Relaxed structures: PtS

In PtS, one Pt atom in 16 was replaced by Be, Y or Lu. All runs used one cell of 32 atoms, in which the atoms and the lattice relaxed.

Be substituting for Pt in PtS (P42/mmc), 1 in 16, relaxed in r2SCAN:
{"group": "Fmmm", "cell": {"a": 12.212, "b": 13.9, "c": 13.954}, "sites": [["Be", "4b", 0, 0, 0.5], ["Pt", "4a", 0, 0, 0], ["Pt", "8c", 0, 0.25, 0.25], ["Pt", "8h", 0, 0.2467, 0.5], ["Pt", "8i", 0, 0, 0.2481], ["Pt", "32p", 0.2497, 0.1242, 0.3752], ["S", "16o", 0.1218, 0.1198, 0.5], ["S", "16o", 0.1251, 0.1262, 0], ["S", "32p", 0.1255, 0.1252, 0.2495]]}

Be substituting for Pt in PtS (P42/mmc), 1 in 16, relaxed in PBEsol:
{"group": "Fmmm", "cell": {"a": 12.128, "b": 13.812, "c": 13.869}, "sites": [["Be", "4b", 0, 0, 0.5], ["Pt", "4a", 0, 0, 0], ["Pt", "8c", 0, 0.25, 0.25], ["Pt", "8h", 0, 0.2466, 0.5], ["Pt", "8i", 0, 0, 0.2475], ["Pt", "32p", 0.2496, 0.1241, 0.3752], ["S", "16o", 0.1218, 0.1195, 0.5], ["S", "16o", 0.125, 0.1263, 0], ["S", "32p", 0.1256, 0.1252, 0.2495]]}

Y substituting for Pt in PtS (P42/mmc), 1 in 16, relaxed in r2SCAN:
{"group": "Fmm2", "cell": {"a": 12.34, "b": 14.096, "c": 14.094}, "sites": [["Pt", "4a", 0, 0, 0.3747], ["Pt", "4a", 0, 0, 0.6277], ["Pt", "4a", 0, 0, 0.8667], ["Pt", "8c", 0, 0.2484, 0.624], ["Pt", "8c", 0, 0.2486, 0.376], ["Pt", "16e", 0.248, 0.1299, 0.7517], ["Pt", "16e", 0.2483, 0.128, 0.5003], ["S", "16e", 0.1243, 0.1252, 0.6259], ["S", "16e", 0.1249, 0.1247, 0.3751], ["S", "16e", 0.1254, 0.1277, 0.875], ["S", "16e", 0.1311, 0.1334, 0.1272], ["Y", "4a", 0, 0, 0.0617]]}

Y substituting for Pt in PtS (P42/mmc), 1 in 16, relaxed in PBEsol:
{"group": "Fmm2", "cell": {"a": 12.241, "b": 13.953, "c": 14.032}, "sites": [["Pt", "4a", 0, 0, 0.3883], ["Pt", "4a", 0, 0, 0.6199], ["Pt", "4a", 0, 0, 0.8768], ["Pt", "8c", 0, 0.2488, 0.8711], ["Pt", "8c", 0, 0.2498, 0.6302], ["Pt", "16e", 0.2483, 0.1334, 0.4988], ["Pt", "16e", 0.2489, 0.1251, 0.7501], ["S", "16e", 0.1246, 0.1258, 0.6246], ["S", "16e", 0.1252, 0.1248, 0.875], ["S", "16e", 0.1256, 0.1276, 0.3758], ["S", "16e", 0.1309, 0.1318, 0.1232], ["Y", "4a", 0, 0, 0.1925]]}

Lu substituting for Pt in PtS (P42/mmc), 1 in 16, relaxed in r2SCAN:
{"group": "Fmm2", "cell": {"a": 12.339, "b": 14.075, "c": 14.062}, "sites": [["Lu", "4a", 0, 0, 0.1835], ["Pt", "4a", 0, 0, 0.3775], ["Pt", "4a", 0, 0, 0.6213], ["Pt", "4a", 0, 0, 0.873], ["Pt", "8c", 0, 0.2486, 0.873], ["Pt", "8c", 0, 0.2491, 0.6236], ["Pt", "16e", 0.2479, 0.1285, 0.748], ["Pt", "16e", 0.2481, 0.1283, 0.4967], ["S", "16e", 0.1241, 0.1253, 0.6223], ["S", "16e", 0.1248, 0.1247, 0.8733], ["S", "16e", 0.1255, 0.1276, 0.3728], ["S", "16e", 0.1302, 0.1318, 0.1217]]}

Lu substituting for Pt in PtS (P42/mmc), 1 in 16, relaxed in PBEsol:
{"group": "Fmm2", "cell": {"a": 12.241, "b": 13.955, "c": 14.006}, "sites": [["Lu", "4a", 0, 0, 0.0637], ["Pt", "4a", 0, 0, 0.3777], ["Pt", "4a", 0, 0, 0.6295], ["Pt", "4a", 0, 0, 0.8693], ["Pt", "8c", 0, 0.2487, 0.3778], ["Pt", "8c", 0, 0.25, 0.625], ["Pt", "16e", 0.2484, 0.1296, 0.7531], ["Pt", "16e", 0.2485, 0.1278, 0.5019], ["S", "16e", 0.1244, 0.1257, 0.6275], ["S", "16e", 0.1251, 0.1247, 0.3769], ["S", "16e", 0.1256, 0.1276, 0.8767], ["S", "16e", 0.1301, 0.1308, 0.1283]]}
